Computed properties of Ru2CuAl3 (P4/mmm)

The starting structure is a calculated one from the Alexandria database (agm002248574).

We optimised the atoms and lattice with plane-wave r2SCAN in our DFT code, keeping the symmetry. For comparison we relaxed it with the hybrid HSE06 (our DFT code).

Computing times, on virtual CPUs of a shared AMD EPYC server
Method | k-points | One run
r2SCAN (our DFT code) | 13×13×5 | 34 s on 1 CPU
TPSS (VASP) | 13×13×5 | not given
OFR2 (VASP) | 13×13×5 | not given
HISS (our DFT code) | 11×11×4 | 36 s on 4 CPUs
HSE06 (our DFT code) | 11×11×4 | 35 s on 4 CPUs
One run is the wall time to compute the 6-atom cell from scratch, at fixed geometry with those k-points, plus any analysis of its bands, orbitals and charges, which differs between methods.

The plasma energy is the unscreened one, from the bands' slopes on the Fermi surface, which was sampled on a fine grid of its own, and not on the k-mesh. It is not the plasmon's energy, which is shifted by transitions between bands. Among metals that have been measured, Drude fits to optical data mostly come within 10% of such values for simple and noble metals. They are up to about 40% lower for transition metals and their compounds, and lower still for strongly correlated ones. The mean over directions is a root mean square. The resistivity is only the part that phonons cause in a perfect, ordered crystal, by the Boltzmann equation with harmonic phonons and no thermal expansion. In tests, half of 74 compounds measured 1.1 to 2 times r2SCAN's value, or 1.2 to 2.1 times PBEsol's, in part from their defects. A quarter measured more, carbides often several times as much, and a few about a third less than was computed. The mean over directions is the inverse of the mean conductivity, and is near a polycrystal's value. HSE06 tends to make a metal's bands too wide and its moments too large, so a GGA is often nearer to measurement.

Method | Formation energy (eV/atom) | Volume per atom (Å³) | Resistivity from phonons at 300 K (mean over directions), in μΩ cm | Drude plasma energy (mean over directions), in eV
r2SCAN | −0.638 | 13.20 | 7.69 | 5.25
HSE06 | −0.745 | 13.23 | n/a | n/a

It has no band gap in r2SCAN. It has none in HISS or HSE06 either. Local-orbital BLYP in the program SIESTA disagrees on the volume per atom, giving 14.20 Å³.

At 0 K, r2SCAN finds no imaginary vibration in a supercell of 192 atoms.

The crystal is tetragonal (P4/mmm). Its primitive cell in POSCAR format:
Ru2CuAl3
1.0
3.0359 0 0
0 3.0359 0
0 0 8.5919
Al Cu Ru
3 1 2
Direct
0.5 0.5 0.5
0.5 0.5 0.1741
0.5 0.5 0.8259
0 0 0
0 0 0.3253
0 0 0.6747